Relaxed structures: CaF2

In CaF2, one F atom in 16 was replaced by O, S or Se. All runs used one cell of 24 atoms, in which the atoms and the lattice relaxed.

O substituting for F in CaF2 (Fm-3m), 1 in 16, spin-polarized, relaxed in r2SCAN (VASP):
{"group": "F-43m", "cell": {"a": 10.925}, "sites": [["Ca", "16e", 0.1241, 0.1241, 0.6241], ["Ca", "16e", 0.1249, 0.1249, 0.1249], ["F", "4a", 0, 0, 0], ["F", "4b", 0, 0, 0.5], ["F", "4c", 0.25, 0.25, 0.25], ["F", "24f", 0, 0, 0.2501], ["F", "24g", 0.0008, 0.25, 0.25], ["O", "4d", 0.25, 0.25, 0.75]]}

O substituting for F in CaF2 (Fm-3m), 1 in 16, spin-polarized, relaxed in PBEsol (Quantum ESPRESSO):
{"group": "F-43m", "cell": {"a": 10.844}, "sites": [["Ca", "16e", 0.1243, 0.1243, 0.6243], ["Ca", "16e", 0.1248, 0.1248, 0.1248], ["F", "4a", 0, 0, 0], ["F", "4b", 0, 0, 0.5], ["F", "4c", 0.25, 0.25, 0.25], ["F", "24f", 0, 0, 0.25], ["F", "24g", 0.0008, 0.25, 0.25], ["O", "4d", 0.25, 0.25, 0.75]]}

S substituting for F in CaF2 (Fm-3m), 1 in 16, spin-polarized, relaxed in r2SCAN (VASP):
{"group": "I-4m2", "cell": {"a": 7.957, "c": 10.935}, "sites": [["Ca", "8i", 0, 0.2454, 0.3731], ["Ca", "8i", 0, 0.2724, 0.8718], ["F", "2b", 0, 0, 0.5], ["F", "2c", 0, 0.5, 0.25], ["F", "2d", 0, 0.5, 0.75], ["F", "4e", 0, 0, 0.2447], ["F", "4f", 0, 0.5, 0.0012], ["F", "8g", 0.2358, 0.2358, 0.5], ["F", "8h", 0.2441, 0.2559, 0.75], ["S", "2a", 0, 0, 0]]}

Se substituting for F in CaF2 (Fm-3m), 1 in 16, spin-polarized, relaxed in r2SCAN (VASP):
{"group": "F-43m", "cell": {"a": 11.228}, "sites": [["Ca", "16e", 0.1143, 0.1143, 0.6143], ["Ca", "16e", 0.1264, 0.1264, 0.1264], ["F", "4a", 0, 0, 0], ["F", "4b", 0, 0, 0.5], ["F", "4c", 0.25, 0.25, 0.25], ["F", "24f", 0, 0, 0.2553], ["F", "24g", 0.0114, 0.25, 0.25], ["Se", "4d", 0.25, 0.25, 0.75]]}
